Relaxed structures: ScPd4Au3

Films of ScPd4Au3 with (100) faces were cut to different thicknesses. Each has the bulk's composition, and bare surfaces. Indices refer to the conventional cell of the ordered crystal (I4/mmm). On the tetragonal axes of the simpler crystal in which Sc and Au aren't told apart, (100) is of the type {110}. The in-plane lattice was held at the bulk's, and all atoms relaxed.

ScPd4Au3 (I4/mmm), relaxed in PBEsol:
{"group": "I4/mmm", "cell": {"a": 4.082, "c": 15.206}, "sites": [["Au", "2b", 0, 0, 0.5], ["Au", "4e", 0, 0, 0.2517], ["Pd", "8g", 0, 0.5, 0.1232], ["Sc", "2a", 0, 0, 0]]}

The (100) surface of ScPd4Au3 (I4/mmm), 4.1 Å film, relaxed in r2SCAN:
16
Lattice="15.2955 0 0 0 4.1245 0 0 0 15.0409" pbc="T T F"
Au 0 2.062 6.359
Au 3.872 2.062 6.447
Au 11.424 2.062 6.447
Pd 1.921 0 6.52
Pd 13.374 0 6.52
Pd 5.773 0 6.652
Pd 9.522 0 6.652
Sc 7.648 2.062 6.759
Sc 0 0 8.282
Pd 1.875 2.062 8.389
Pd 13.421 2.062 8.389
Pd 5.726 2.062 8.52
Pd 9.569 2.062 8.52
Au 3.776 0 8.594
Au 11.52 0 8.594
Au 7.648 0 8.682

The (100) surface of ScPd4Au3 (I4/mmm), 4.1 Å film, relaxed in PBEsol:
16
Lattice="15.2064 0 0 0 4.0817 0 0 0 15.0409" pbc="T T F"
Au 0 2.041 6.427
Au 3.833 2.041 6.467
Au 11.373 2.041 6.467
Pd 1.9 0 6.558
Pd 5.717 0 6.63
Pd 9.489 0 6.63
Pd 13.307 0 6.558
Sc 7.603 2.041 6.697
Sc 0 0 8.344
Pd 1.886 2.041 8.411
Pd 13.321 2.041 8.411
Pd 5.704 2.041 8.483
Pd 9.503 2.041 8.483
Au 3.77 0 8.573
Au 7.603 0 8.613
Au 11.436 0 8.573

The (100) surface of ScPd4Au3 (I4/mmm), 6.1 Å film, relaxed in r2SCAN:
24
Lattice="15.2955 0 0 0 4.1245 0 0 0 17.0817" pbc="T T F"
Pd 5.782 0 6.548
Pd 9.513 0 6.548
Au 0 2.062 6.521
Au 3.828 2.062 6.45
Sc 7.648 2.062 6.547
Au 11.467 2.062 6.45
Pd 1.885 0 6.577
Pd 13.411 0 6.577
Sc 0 0 8.541
Au 3.832 0 8.541
Au 7.648 0 8.541
Au 11.463 0 8.541
Pd 1.926 2.062 8.541
Pd 5.774 2.062 8.541
Pd 9.521 2.062 8.541
Pd 13.37 2.062 8.541
Pd 1.885 0 10.505
Pd 5.782 0 10.534
Pd 9.513 0 10.534
Pd 13.411 0 10.505
Sc 7.648 2.062 10.535
Au 0 2.062 10.561
Au 3.828 2.062 10.631
Au 11.467 2.062 10.631

The (100) surface of ScPd4Au3 (I4/mmm), 6.1 Å film, relaxed in PBEsol:
24
Lattice="15.2064 0 0 0 4.0817 0 0 0 17.0817" pbc="T T F"
Au 0 2.041 6.539
Au 3.808 2.041 6.481
Sc 7.603 2.041 6.544
Au 11.399 2.041 6.481
Pd 1.876 0 6.596
Pd 5.735 0 6.575
Pd 9.471 0 6.575
Pd 13.331 0 6.596
Sc 0 0 8.541
Au 3.804 0 8.541
Au 7.603 0 8.541
Au 11.403 0 8.541
Pd 1.918 2.041 8.541
Pd 5.74 2.041 8.541
Pd 9.466 2.041 8.541
Pd 13.289 2.041 8.541
Pd 1.876 0 10.486
Pd 5.735 0 10.506
Pd 9.471 0 10.506
Pd 13.331 0 10.486
Au 0 2.041 10.542
Sc 7.603 2.041 10.537
Au 3.808 2.041 10.601
Au 11.399 2.041 10.601

The (100) surface of ScPd4Au3 (I4/mmm), 8.2 Å film, relaxed in r2SCAN:
32
Lattice="15.2955 0 0 0 4.1245 0 0 0 19.1226" pbc="T T F"
Au 0 2.062 6.427
Au 3.874 2.062 6.446
Au 11.421 2.062 6.446
Pd 1.929 0 6.531
Pd 13.366 0 6.531
Pd 5.851 0 6.582
Pd 9.445 0 6.582
Sc 7.648 2.062 6.598
Sc 0 0 8.4
Au 3.878 0 8.517
Au 11.417 0 8.517
Pd 1.927 2.062 8.47
Pd 13.369 2.062 8.47
Pd 5.788 2.062 8.575
Pd 9.508 2.062 8.575
Au 7.648 0 8.657
Pd 1.86 0 10.548
Pd 13.436 0 10.548
Au 0 2.062 10.466
Au 3.77 2.062 10.606
Au 11.526 2.062 10.606
Pd 5.721 0 10.653
Pd 9.574 0 10.653
Sc 7.648 2.062 10.723
Sc 0 0 12.525
Pd 1.797 2.062 12.541
Pd 13.499 2.062 12.541
Pd 5.718 2.062 12.592
Pd 9.577 2.062 12.592
Au 3.774 0 12.677
Au 7.648 0 12.695
Au 11.522 0 12.677

The (100) surface of ScPd4Au3 (I4/mmm), 8.2 Å film, relaxed in PBEsol:
32
Lattice="15.2064 0 0 0 4.0817 0 0 0 19.1226" pbc="T T F"
Au 0 2.041 6.471
Au 3.845 2.041 6.491
Au 11.362 2.041 6.491
Pd 1.92 0 6.564
Pd 5.789 0 6.613
Pd 9.418 0 6.613
Pd 13.286 0 6.564
Sc 7.603 2.041 6.594
Sc 0 0 8.425
Au 3.841 0 8.535
Au 11.365 0 8.535
Pd 1.911 2.041 8.489
Pd 13.295 2.041 8.489
Au 7.603 0 8.641
Pd 5.751 2.041 8.575
Pd 9.456 2.041 8.575
Pd 1.853 0 10.548
Pd 13.354 0 10.548
Au 0 2.041 10.482
Pd 5.692 0 10.633
Pd 9.515 0 10.633
Au 3.762 2.041 10.588
Au 11.444 2.041 10.588
Sc 7.603 2.041 10.698
Sc 0 0 12.528
Pd 1.815 2.041 12.51
Pd 13.392 2.041 12.51
Au 3.759 0 12.631
Au 11.448 0 12.631
Pd 5.683 2.041 12.559
Pd 9.523 2.041 12.559
Au 7.603 0 12.652

The (100) surface of ScPd4Au3 (I4/mmm), 10.2 Å film, relaxed in r2SCAN:
40
Lattice="15.2955 0 0 0 4.1245 0 0 0 21.1634" pbc="T T F"
Au 3.829 2.062 6.435
Au 11.466 2.062 6.435
Pd 5.804 0 6.53
Pd 9.491 0 6.53
Au 0 2.062 6.474
Sc 7.648 2.062 6.523
Pd 1.902 0 6.551
Pd 13.394 0 6.551
Sc 0 0 8.452
Au 3.848 0 8.516
Au 11.447 0 8.516
Pd 1.897 2.062 8.514
Pd 5.772 2.062 8.508
Pd 9.524 2.062 8.508
Pd 13.399 2.062 8.514
Au 7.648 0 8.553
Pd 1.858 0 10.582
Pd 5.747 0 10.582
Pd 9.548 0 10.582
Pd 13.437 0 10.582
Au 0 2.062 10.582
Au 3.781 2.062 10.582
Sc 7.648 2.062 10.582
Au 11.514 2.062 10.582
Au 3.848 0 12.647
Au 7.648 0 12.611
Au 11.447 0 12.647
Pd 1.897 2.062 12.65
Pd 13.399 2.062 12.65
Sc 0 0 12.711
Pd 5.772 2.062 12.656
Pd 9.524 2.062 12.656
Pd 1.902 0 14.613
Pd 5.804 0 14.634
Pd 9.491 0 14.634
Pd 13.394 0 14.613
Sc 7.648 2.062 14.64
Au 0 2.062 14.69
Au 3.829 2.062 14.729
Au 11.466 2.062 14.729

The (100) surface of ScPd4Au3 (I4/mmm), 10.2 Å film, relaxed in PBEsol:
40
Lattice="15.2064 0 0 0 4.0817 0 0 0 21.1634" pbc="T T F"
Au 0 2.041 6.519
Au 3.806 2.041 6.492
Sc 7.603 2.041 6.543
Au 11.4 2.041 6.492
Pd 1.896 0 6.592
Pd 5.749 0 6.577
Pd 9.457 0 6.577
Pd 13.31 0 6.592
Sc 0 0 8.478
Au 3.818 0 8.545
Au 11.388 0 8.545
Pd 1.89 2.041 8.538
Pd 5.737 2.041 8.529
Pd 9.47 2.041 8.529
Pd 13.316 2.041 8.538
Au 7.603 0 8.561
Pd 1.857 0 10.582
Pd 5.718 0 10.582
Pd 9.488 0 10.582
Pd 13.349 0 10.582
Au 0 2.041 10.582
Au 3.772 2.041 10.582
Sc 7.603 2.041 10.582
Au 11.434 2.041 10.582
Au 3.818 0 12.619
Au 7.603 0 12.602
Au 11.388 0 12.619
Pd 1.89 2.041 12.625
Pd 5.737 2.041 12.634
Pd 9.47 2.041 12.634
Pd 13.316 2.041 12.625
Sc 0 0 12.686
Pd 1.896 0 14.572
Pd 5.749 0 14.587
Pd 9.457 0 14.587
Pd 13.31 0 14.572
Au 0 2.041 14.645
Sc 7.603 2.041 14.621
Au 3.806 2.041 14.672
Au 11.4 2.041 14.672
